Crystal record: Cd4Ge4As7P (R3m)

This crystal was modelled from CdGeP2 (I-42d) by rearranging the Ge and Cd atoms into a pattern of space group Pc, then replacing 87.5% of the P by As in an ordered pattern.

Method
The geometry is from PBEsol (GPAW, 550 eV cutoff) under symmetry constraints. Single-point runs followed with r2SCAN (VASP). Values from the machine-learned potential PET-OMAD-S follow a separate relaxation.

Computing times, on virtual CPUs of a shared Intel Xeon server
Method | k-points | One run
PBEsol (GPAW) | 6×6×5 | 4.7 min on 8 CPUs
r2SCAN (VASP) | 6×6×5 | not given
PET-OMAD-S | n/a | under 1 s on 1 CPU
One run is the wall time to compute the 16-atom cell from scratch, at fixed geometry with those k-points, plus any analysis of its bands, orbitals and charges, which differs between methods.

The formation energy's elemental references include orthorhombic P. The density of states is a broadened average over interpolated bands, and can be 20% or more from the value at the Fermi level itself.

Structure
{"space_group": "R3m (No. 160, hexagonal axes)", "abc_angstrom": [8.316, 8.316, 20.206], "angles": [90, 90, 120], "sites": [["As", "9b", 0.3309, 0.1655, 0.2927], ["As", "3a", 0, 0, 0.6264], ["As", "9b", 0.5017, 0.0033, 0.1248], ["P", "3a", 0, 0, 0.1183], ["Ge", "9b", 0.0002, 0.5001, 0.0071], ["Ge", "3a", 0, 0, 0.005], ["Cd", "9b", 0.3201, 0.1601, 0.1606], ["Cd", "3a", 0, 0, 0.4949]]}

Stability
At 0 K, PET-OMAD-S finds a vibration that is very soft or unstable. In PBEsol it is unstable against its elements.

Properties
Formation energy (eV/atom): PBEsol gives 0.040, PET-OMAD-S gives 0.037
Volume per atom (Å³): PBEsol gives 25.21, PET-OMAD-S gives 25.33
Density of states within 0.4 eV of E_F (states/eV per atom): PBEsol gives 0.27, r2SCAN gives 0.23

It has no band gap in PBEsol.